Relaxed structures: Nb4VMn5

Films of Nb4VMn5 with (110) faces were cut to different thicknesses. Each has the bulk's composition, and bare surfaces. The in-plane lattice was held at the bulk's, and all atoms relaxed.

Nb4VMn5 (P4/mmm), relaxed in PBEsol:
{"group": "P4/mmm", "cell": {"a": 2.991, "c": 14.976}, "sites": [["Mn", "1d", 0.5, 0.5, 0.5], ["Mn", "2h", 0.5, 0.5, 0.0924], ["Mn", "2h", 0.5, 0.5, 0.2964], ["Nb", "2g", 0, 0, 0.1945], ["Nb", "2g", 0, 0, 0.3981], ["V", "1a", 0, 0, 0]]}

Nb4VMn5 (P4/mmm), relaxed in r2SCAN+rVV10:
{"group": "P4/mmm", "cell": {"a": 3.007, "c": 15.046}, "sites": [["Mn", "1d", 0.5, 0.5, 0.5], ["Mn", "2h", 0.5, 0.5, 0.0925], ["Mn", "2h", 0.5, 0.5, 0.2964], ["Nb", "2g", 0, 0, 0.1946], ["Nb", "2g", 0, 0, 0.3981], ["V", "1a", 0, 0, 0]]}

The (110) surface of Nb4VMn5 (P4/mmm), 4.2 Å film, spin-polarized, relaxed in r2SCAN (doubtful):
20
Lattice="15.0847 0 0 0 4.2631 0 0 0 15.1151" pbc="T T F"
Nb 2.99 2.132 6.321
Nb 6.029 2.132 6.309
Nb 9.055 2.132 6.309
Nb 12.094 2.132 6.321
V 0 2.132 6.439
Mn 1.454 0 6.657
Mn 4.501 0 6.683
Mn 7.542 0 6.671
Mn 10.583 0 6.683
Mn 13.631 0 6.657
Mn 4.501 2.132 8.432
Mn 7.542 2.132 8.444
Mn 10.583 2.132 8.432
Mn 1.454 2.132 8.458
Mn 13.631 2.132 8.458
V 0 0 8.676
Nb 2.99 0 8.795
Nb 6.029 0 8.806
Nb 9.055 0 8.806
Nb 12.094 0 8.795

The (110) surface of Nb4VMn5 (P4/mmm), 4.2 Å film, spin-polarized, relaxed in PBEsol (doubtful):
20
Lattice="14.976 0 0 0 4.2301 0 0 0 15.1151" pbc="T T F"
Nb 2.929 2.115 6.416
Nb 5.964 2.115 6.398
Nb 9.012 2.115 6.398
Nb 12.047 2.115 6.416
V 0 2.115 6.629
Mn 1.415 0 6.743
Mn 13.561 0 6.743
Mn 4.456 0 6.761
Mn 7.488 0 6.753
Mn 10.52 0 6.761
Mn 1.415 2.115 8.372
Mn 4.456 2.115 8.354
Mn 7.488 2.115 8.362
Mn 10.52 2.115 8.354
Mn 13.561 2.115 8.372
V 0 0 8.486
Nb 2.929 0 8.699
Nb 5.964 0 8.717
Nb 9.012 0 8.717
Nb 12.047 0 8.699

The (110) surface of Nb4VMn5 (P4/mmm), 4.2 Å film, spin-polarized, relaxed in r2SCAN+rVV10 (doubtful):
20
Lattice="15.0461 0 0 0 4.2528 0 0 0 15.1151" pbc="T T F"
Nb 2.982 2.126 6.32
Nb 6.013 2.126 6.31
Nb 9.033 2.126 6.31
Nb 12.064 2.126 6.32
V 0 2.126 6.439
Mn 1.45 0 6.657
Mn 4.49 0 6.684
Mn 7.523 0 6.672
Mn 10.556 0 6.684
Mn 13.596 0 6.657
Mn 4.49 2.126 8.431
Mn 7.523 2.126 8.443
Mn 10.556 2.126 8.431
Mn 1.45 2.126 8.458
Mn 13.596 2.126 8.458
V 0 0 8.676
Nb 2.982 0 8.795
Nb 6.013 0 8.805
Nb 9.033 0 8.805
Nb 12.064 0 8.795

The (110) surface of Nb4VMn5 (P4/mmm), 6.3 Å film, spin-polarized, relaxed in r2SCAN (doubtful):
30
Lattice="15.0847 0 0 0 4.2631 0 0 0 17.2301" pbc="T T F"
Nb 2.973 2.132 6.214
Nb 6.023 2.132 6.233
Nb 9.062 2.132 6.233
Nb 12.112 2.132 6.214
V 0 2.132 6.425
Mn 1.433 0 6.543
Mn 4.487 0 6.515
Mn 7.542 0 6.511
Mn 10.598 0 6.515
Mn 13.651 0 6.543
V 0 0 8.615
Nb 2.975 0 8.615
Nb 6.022 0 8.615
Nb 9.063 0 8.615
Nb 12.11 0 8.615
Mn 1.458 2.132 8.615
Mn 4.482 2.132 8.615
Mn 7.542 2.132 8.615
Mn 10.603 2.132 8.615
Mn 13.627 2.132 8.615
Mn 1.433 0 10.687
Mn 4.487 0 10.715
Mn 7.542 0 10.719
Mn 10.598 0 10.715
Mn 13.651 0 10.687
V 0 2.132 10.805
Nb 2.973 2.132 11.016
Nb 6.023 2.132 10.997
Nb 9.062 2.132 10.997
Nb 12.112 2.132 11.016

The (110) surface of Nb4VMn5 (P4/mmm), 6.3 Å film, spin-polarized, relaxed in PBEsol (doubtful):
30
Lattice="14.976 0 0 0 4.2301 0 0 0 17.2301" pbc="T T F"
Nb 2.946 2.115 6.4
Nb 5.975 2.115 6.389
Nb 9.001 2.115 6.389
Nb 12.03 2.115 6.4
Mn 4.443 0 6.624
Mn 7.488 0 6.612
Mn 10.533 0 6.624
Mn 1.384 0 6.676
Mn 13.592 0 6.676
V 0 2.115 6.66
V 0 0 8.615
Nb 2.941 0 8.615
Nb 5.97 0 8.615
Nb 9.006 0 8.615
Nb 12.035 0 8.615
Mn 1.424 2.115 8.615
Mn 4.447 2.115 8.615
Mn 7.488 2.115 8.615
Mn 10.529 2.115 8.615
Mn 13.552 2.115 8.615
Mn 1.384 0 10.554
Mn 4.443 0 10.606
Mn 7.488 0 10.618
Mn 10.533 0 10.606
Mn 13.592 0 10.554
V 0 2.115 10.57
Nb 2.946 2.115 10.83
Nb 5.975 2.115 10.841
Nb 9.001 2.115 10.841
Nb 12.03 2.115 10.83

The (110) surface of Nb4VMn5 (P4/mmm), 6.3 Å film, spin-polarized, relaxed in r2SCAN+rVV10 (doubtful):
30
Lattice="15.0461 0 0 0 4.2528 0 0 0 17.2301" pbc="T T F"
Nb 2.965 2.126 6.223
Nb 6.008 2.126 6.242
Nb 9.038 2.126 6.242
Nb 12.081 2.126 6.223
V 0 2.126 6.433
Mn 1.429 0 6.549
Mn 4.476 0 6.52
Mn 7.523 0 6.515
Mn 10.571 0 6.52
Mn 13.617 0 6.549
V 0 0 8.615
Nb 2.969 0 8.615
Nb 6.007 0 8.615
Nb 9.039 0 8.615
Nb 12.077 0 8.615
Mn 1.454 2.126 8.615
Mn 4.471 2.126 8.615
Mn 7.523 2.126 8.615
Mn 10.575 2.126 8.615
Mn 13.592 2.126 8.615
Mn 1.429 0 10.681
Mn 4.476 0 10.71
Mn 7.523 0 10.715
Mn 10.571 0 10.71
Mn 13.617 0 10.681
V 0 2.126 10.797
Nb 2.965 2.126 11.008
Nb 6.008 2.126 10.988
Nb 9.038 2.126 10.988
Nb 12.081 2.126 11.008

The (110) surface of Nb4VMn5 (P4/mmm), 8.5 Å film, spin-polarized, relaxed in r2SCAN (doubtful):
40
Lattice="15.0847 0 0 0 4.2631 0 0 0 19.3452" pbc="T T F"
Nb 2.975 2.132 6.203
Nb 6.026 2.132 6.236
Nb 9.059 2.132 6.236
Nb 12.109 2.132 6.203
Mn 4.501 0 6.424
Mn 7.542 0 6.403
Mn 10.584 0 6.424
V 0 2.132 6.412
Mn 1.422 0 6.523
Mn 13.663 0 6.523
Mn 4.505 2.132 8.48
Mn 7.542 2.132 8.5
Mn 10.579 2.132 8.48
V 0 0 8.604
Nb 3.019 0 8.563
Nb 6.051 0 8.575
Nb 9.034 0 8.575
Nb 12.066 0 8.563
Mn 1.455 2.132 8.558
Mn 13.63 2.132 8.558
V 0 2.132 10.741
Mn 1.455 0 10.787
Mn 7.542 0 10.846
Mn 13.63 0 10.787
Nb 3.019 2.132 10.782
Nb 6.051 2.132 10.77
Nb 9.034 2.132 10.77
Nb 12.066 2.132 10.782
Mn 4.505 0 10.865
Mn 10.579 0 10.865
Mn 1.422 2.132 12.822
Mn 13.663 2.132 12.822
V 0 0 12.933
Mn 4.501 2.132 12.921
Mn 7.542 2.132 12.942
Mn 10.584 2.132 12.921
Nb 2.975 0 13.143
Nb 6.026 0 13.109
Nb 9.059 0 13.109
Nb 12.109 0 13.143

The (110) surface of Nb4VMn5 (P4/mmm), 8.5 Å film, spin-polarized, relaxed in PBEsol (doubtful):
40
Lattice="14.976 0 0 0 4.2301 0 0 0 19.3452" pbc="T T F"
Nb 2.929 2.115 6.418
Nb 5.967 2.115 6.394
Nb 9.009 2.115 6.394
Nb 12.047 2.115 6.418
Mn 4.436 0 6.622
Mn 7.488 0 6.603
Mn 10.54 0 6.622
Mn 1.364 0 6.723
Mn 13.612 0 6.723
V 0 2.115 6.715
Nb 2.945 0 8.605
Nb 5.974 0 8.589
Nb 9.002 0 8.589
Nb 12.031 0 8.605
Mn 1.413 2.115 8.625
Mn 4.456 2.115 8.573
Mn 7.488 2.115 8.572
Mn 10.52 2.115 8.573
Mn 13.563 2.115 8.625
V 0 0 8.666
Mn 1.413 0 10.72
Mn 13.563 0 10.72
V 0 2.115 10.68
Nb 2.945 2.115 10.74
Nb 12.031 2.115 10.74
Mn 4.456 0 10.773
Mn 7.488 0 10.774
Mn 10.52 0 10.773
Nb 5.974 2.115 10.757
Nb 9.002 2.115 10.757
V 0 0 12.631
Mn 1.364 2.115 12.622
Mn 13.612 2.115 12.622
Mn 4.436 2.115 12.724
Mn 7.488 2.115 12.742
Mn 10.54 2.115 12.724
Nb 2.929 0 12.927
Nb 12.047 0 12.927
Nb 5.967 0 12.951
Nb 9.009 0 12.951

The (110) surface of Nb4VMn5 (P4/mmm), 8.5 Å film, spin-polarized, relaxed in r2SCAN+rVV10 (doubtful):
40
Lattice="15.0461 0 0 0 4.2528 0 0 0 19.3452" pbc="T T F"
Nb 2.968 2.126 6.218
Nb 12.078 2.126 6.218
Nb 6.011 2.126 6.253
Nb 9.035 2.126 6.253
Mn 4.488 0 6.435
Mn 7.523 0 6.415
Mn 10.558 0 6.435
V 0 2.126 6.428
Mn 1.417 0 6.535
Mn 13.629 0 6.535
Mn 4.493 2.126 8.488
Mn 7.523 2.126 8.506
Mn 10.553 2.126 8.488
V 0 0 8.609
Nb 3.011 0 8.569
Nb 6.034 0 8.581
Nb 9.012 0 8.581
Nb 12.035 0 8.569
Mn 1.449 2.126 8.564
Mn 13.597 2.126 8.564
V 0 2.126 10.736
Mn 1.449 0 10.782
Mn 7.523 0 10.84
Mn 13.597 0 10.782
Nb 3.011 2.126 10.776
Nb 6.034 2.126 10.764
Nb 9.012 2.126 10.764
Nb 12.035 2.126 10.776
Mn 4.493 0 10.857
Mn 10.553 0 10.857
Mn 1.417 2.126 12.81
Mn 13.629 2.126 12.81
V 0 0 12.917
Mn 4.488 2.126 12.91
Mn 7.523 2.126 12.93
Mn 10.558 2.126 12.91
Nb 2.968 0 13.127
Nb 6.011 0 13.092
Nb 9.035 0 13.092
Nb 12.078 0 13.127
